Relaxed structures: In4HgTe3

The Te and Hg atoms of In4HgTe3 were arranged in different patterns on the sites that they share. All patterns used one cell of 16 atoms with 8 of these sites, and the atoms and the lattice relaxed.

In4HgTe3 (P2/c), relaxed in PBEsol (VASP):
{"group": "P2/c", "cell": {"a": 7.602, "b": 8.678, "c": 7.413, "beta": 109.2}, "sites": [["Hg", "2e", 0, 0.1304, 0.25], ["In", "4g", 0.2441, 0.3743, 0.4942], ["In", "4g", 0.2452, 0.1167, 0.0023], ["Te", "2e", 0, 0.3699, 0.75], ["Te", "2f", 0.5, 0.1333, 0.75], ["Te", "2f", 0.5, 0.3735, 0.25]]}

In4HgTe3 (Fmmm), relaxed in r2SCAN (VASP):
{"group": "Fmmm", "cell": {"a": 8.881, "b": 8.909, "c": 12.213}, "sites": [["Hg", "4b", 0, 0, 0.5], ["In", "8e", 0.25, 0.25, 0], ["In", "8i", 0, 0, 0.2541], ["Te", "4a", 0, 0, 0], ["Te", "8f", 0.25, 0.25, 0.25]]}

In4HgTe3 (Fmmm), relaxed in PBEsol (VASP):
{"group": "Fmmm", "cell": {"a": 8.713, "b": 8.75, "c": 12.126}, "sites": [["Hg", "4a", 0, 0, 0], ["In", "8e", 0.25, 0.25, 0], ["In", "8i", 0, 0, 0.2451], ["Te", "4b", 0, 0, 0.5], ["Te", "8f", 0.25, 0.25, 0.25]]}

In4HgTe3 (Cmmm), relaxed in r2SCAN (VASP):
{"group": "Cmmm", "cell": {"a": 8.727, "b": 12.514, "c": 4.416}, "sites": [["Hg", "2a", 0, 0, 0], ["In", "4h", 0.2423, 0, 0.5], ["In", "4i", 0, 0.2462, 0], ["Te", "2b", 0, 0.5, 0], ["Te", "4f", 0.25, 0.25, 0.5]]}

In4HgTe3 (Cmmm), relaxed in PBEsol (VASP):
{"group": "Cmmm", "cell": {"a": 8.646, "b": 12.299, "c": 4.339}, "sites": [["Hg", "2d", 0, 0, 0.5], ["In", "4g", 0.2399, 0, 0], ["In", "4j", 0, 0.2452, 0.5], ["Te", "2c", 0, 0.5, 0.5], ["Te", "4e", 0.25, 0.25, 0]]}

In4HgTe3 (Pmmm), relaxed in r2SCAN (VASP):
{"group": "Pmmm", "cell": {"a": 4.363, "b": 6.326, "c": 8.767}, "sites": [["Hg", "1e", 0, 0.5, 0], ["In", "1a", 0, 0, 0], ["In", "1c", 0, 0, 0.5], ["In", "2t", 0.5, 0.5, 0.2434], ["Te", "1g", 0, 0.5, 0.5], ["Te", "2s", 0.5, 0, 0.2589]]}

In4HgTe3 (Pmmm), relaxed in PBEsol (VASP):
{"group": "Pmmm", "cell": {"a": 4.311, "b": 6.197, "c": 8.654}, "sites": [["Hg", "1e", 0, 0.5, 0], ["In", "1a", 0, 0, 0], ["In", "1c", 0, 0, 0.5], ["In", "2t", 0.5, 0.5, 0.2405], ["Te", "1g", 0, 0.5, 0.5], ["Te", "2s", 0.5, 0, 0.2573]]}
